Relaxed structures: YAuO2

Films of YAuO2 were cut with (10-10) or (11-20) faces. Each has the bulk's composition, and bare surfaces. Indices refer to the conventional cell of the ordered crystal (R-3m). The in-plane lattice was held at the bulk's, and all atoms relaxed.

YAuO2 (R-3m), relaxed in r2SCAN+D3(BJ):
{"group": "R-3m", "cell": {"a": 3.54, "c": 18.058}, "sites": [["Au", "3b", 0, 0, 0.5], ["O", "6c", 0, 0, 0.3884], ["Y", "3a", 0, 0, 0]]}

The (10-10) surface of YAuO2 (R-3m), 10.2 Å film, relaxed in r2SCAN:
40
Lattice="18.0741 0 0 0 3.5559 0 0 0 22.1841" pbc="T T F"
O 5.102 1.778 6.476
Au 3.086 1.778 6.696
Y 11.414 1.778 6.731
O 1.178 1.778 6.853
O 12.518 0 7.026
Y 5.734 0 7.512
Au 14.577 0 7.54
O 16.462 0 7.965
Y 17.838 1.778 8.395
O 7.048 1.778 8.477
Au 9.026 1.778 8.611
O 11.114 1.778 8.777
O 0.823 0 9.48
Au 2.851 0 9.502
O 4.906 0 9.534
Y 12.354 0 9.63
Y 5.871 1.778 10.621
O 13.059 1.778 10.762
Au 15.099 1.778 10.813
O 17.074 1.778 10.76
O 7.024 0 11.424
Au 8.999 0 11.371
O 11.04 0 11.422
Y 0.154 0 11.563
Y 11.745 1.778 12.554
O 1.119 1.778 12.65
Au 3.173 1.778 12.682
O 5.201 1.778 12.704
O 12.985 0 13.407
Au 15.073 0 13.573
O 17.051 0 13.707
Y 6.261 0 13.79
O 7.637 1.778 14.219
Au 9.522 1.778 14.644
Y 0.291 1.778 14.672
O 11.581 1.778 15.158
O 4.847 0 15.331
Au 2.938 0 15.488
Y 12.685 0 15.453
O 0.922 0 15.708

The (10-10) surface of YAuO2 (R-3m), 10.2 Å film, relaxed in PBEsol:
40
Lattice="17.9296 0 0 0 3.535 0 0 0 22.1841" pbc="T T F"
O 5.089 1.767 6.494
Au 3.094 1.767 6.746
Y 11.298 1.767 6.795
O 1.194 1.767 6.879
O 12.416 0 7.071
Y 5.695 0 7.551
Au 14.454 0 7.56
O 16.34 0 7.948
Y 17.694 1.767 8.395
O 6.987 1.767 8.516
Au 8.958 1.767 8.678
O 11.032 1.767 8.834
O 0.816 0 9.467
Au 2.83 0 9.491
O 4.866 0 9.555
Y 12.294 0 9.645
Y 5.806 1.767 10.64
O 16.951 1.767 10.741
O 12.965 1.767 10.79
Au 14.986 1.767 10.827
O 6.955 0 11.443
Au 8.92 0 11.357
O 10.942 0 11.394
Y 0.171 0 11.544
Y 11.612 1.767 12.539
O 1.111 1.767 12.629
Au 3.146 1.767 12.693
O 5.161 1.767 12.718
O 12.874 0 13.35
Au 14.949 0 13.506
O 16.919 0 13.668
Y 6.213 0 13.789
O 7.566 1.767 14.236
Y 0.281 1.767 14.633
Au 9.452 1.767 14.624
O 11.49 1.767 15.113
O 4.783 0 15.305
Au 2.882 0 15.438
Y 12.608 0 15.389
O 0.887 0 15.69

The (10-10) surface of YAuO2 (R-3m), 10.2 Å film, relaxed in r2SCAN+D3(BJ):
40
Lattice="18.0546 0 0 0 3.5401 0 0 0 22.1841" pbc="T T F"
O 5.098 1.77 6.477
Au 3.085 1.77 6.708
Y 11.383 1.77 6.747
O 1.178 1.77 6.861
O 12.499 0 7.047
Y 5.734 0 7.519
Au 14.556 0 7.555
O 16.441 0 7.976
Y 17.816 1.77 8.403
O 7.036 1.77 8.49
Au 9.012 1.77 8.636
O 11.096 1.77 8.794
O 0.824 0 9.482
Au 2.848 0 9.512
O 4.898 0 9.535
Y 12.346 0 9.633
Y 5.859 1.77 10.622
O 13.049 1.77 10.768
Au 15.085 1.77 10.815
O 17.058 1.77 10.759
O 7.015 0 11.425
Au 8.988 0 11.369
O 11.024 0 11.416
Y 0.159 0 11.562
O 1.12 1.77 12.649
Y 11.726 1.77 12.551
Au 3.17 1.77 12.672
O 5.194 1.77 12.702
O 12.977 0 13.39
Au 15.061 0 13.548
O 17.037 0 13.694
Y 6.257 0 13.781
O 7.632 1.77 14.208
Au 9.517 1.77 14.629
Y 0.284 1.77 14.665
O 11.574 1.77 15.137
O 4.84 0 15.323
Y 12.69 0 15.437
Au 2.933 0 15.476
O 0.92 0 15.707

The (11-20) surface of YAuO2 (R-3m), 12.4 Å film, relaxed in r2SCAN:
28
Lattice="6.3649 0.0041 0 -1.9904 5.8286 0 0 0 23.6049" pbc="T T F"
Au 3.182 0.002 6.62
O 5.014 0.804 6.576
Y -0.995 2.914 6.638
O -0.64 5.029 6.576
Y 0 0 8.144
O 0.283 2.288 8.253
Au 2.187 2.916 8.26
O 4.092 3.544 8.253
Au 3.182 0.002 10.02
O 5.099 0.66 10.015
O -0.725 5.173 10.015
Y -0.995 2.914 10.058
Y 0 0 11.802
O 0.279 2.268 11.802
Au 2.187 2.916 11.802
O 4.095 3.565 11.802
Y -0.995 2.914 13.547
Au 3.182 0.002 13.585
O 5.099 0.66 13.59
O -0.725 5.173 13.59
Au 2.187 2.916 15.345
O 0.283 2.288 15.351
O 4.092 3.544 15.351
Y 0 0 15.461
Au 3.182 0.002 16.985
O 5.014 0.804 17.029
Y -0.995 2.914 16.967
O -0.64 5.029 17.029

The (11-20) surface of YAuO2 (R-3m), 12.4 Å film, relaxed in PBEsol:
28
Lattice="6.3154 0 0 -1.9787 5.7942 0 0 0 23.6049" pbc="T T F"
O 4.978 0.792 6.601
O -0.642 5.002 6.601
Au 3.158 0 6.684
Y -0.989 2.897 6.669
Y 0 0 8.166
O 0.277 2.273 8.275
Au 2.168 2.897 8.293
O 4.06 3.521 8.275
Au 3.158 0 10.024
O 5.061 0.652 10.025
O -0.725 5.142 10.025
Y -0.989 2.897 10.069
Y 0 0 11.802
O 0.275 2.252 11.802
Au 2.168 2.897 11.802
O 4.062 3.542 11.802
Y -0.989 2.897 13.536
Au 3.158 0 13.581
O 5.061 0.652 13.58
O -0.725 5.142 13.58
O 0.277 2.273 15.33
Au 2.168 2.897 15.312
O 4.06 3.521 15.33
Y 0 0 15.439
Au 3.158 0 16.921
Y -0.989 2.897 16.936
O 4.978 0.792 17.004
O -0.642 5.002 17.004

The (11-20) surface of YAuO2 (R-3m), 12.4 Å film, relaxed in r2SCAN+D3(BJ):
28
Lattice="6.3558 0.0107 0 -1.9815 5.8025 0 0 0 23.6049" pbc="T T F"
Au 3.178 0.005 6.641
O 5.01 0.801 6.586
Y -0.991 2.901 6.646
O -0.636 5.013 6.586
Y 0 0 8.158
O 0.284 2.281 8.264
Au 2.187 2.907 8.282
O 4.09 3.532 8.264
Au 3.178 0.005 10.033
O 5.092 0.66 10.022
O -0.718 5.153 10.022
Y -0.991 2.901 10.062
Y 0 0 11.802
O 0.283 2.26 11.802
Au 2.187 2.907 11.802
O 4.092 3.554 11.802
Y -0.991 2.901 13.542
Au 3.178 0.005 13.572
O 5.092 0.66 13.583
O -0.718 5.153 13.583
O 0.284 2.281 15.341
Au 2.187 2.907 15.323
O 4.09 3.532 15.341
Y 0 0 15.447
Au 3.178 0.005 16.964
O 5.01 0.801 17.019
Y -0.991 2.901 16.959
O -0.636 5.013 17.019
